Relaxed structures: ScGaAl2O6

The Sc and Ga atoms of ScGaAl2O6 were arranged in different patterns on the sites that they share. All patterns used one cell of 20 atoms with 4 of these sites, and the atoms and the lattice relaxed.

ScGaAl2O6 (R32), R32 order with 25% unlike pairs, relaxed in PBEsol (VASP):
{"group": "R32", "cell": {"a": 4.984, "c": 26.812}, "sites": [["Al", "6c", 0, 0, 0.0523], ["Al", "6c", 0, 0, 0.4492], ["Ga", "6c", 0, 0, 0.1958], ["O", "9d", 0, 0.2817, 0], ["O", "9e", 0, 0.2933, 0.5], ["O", "18f", 0.0013, 0.6769, 0.7519], ["Sc", "6c", 0, 0, 0.301]]}
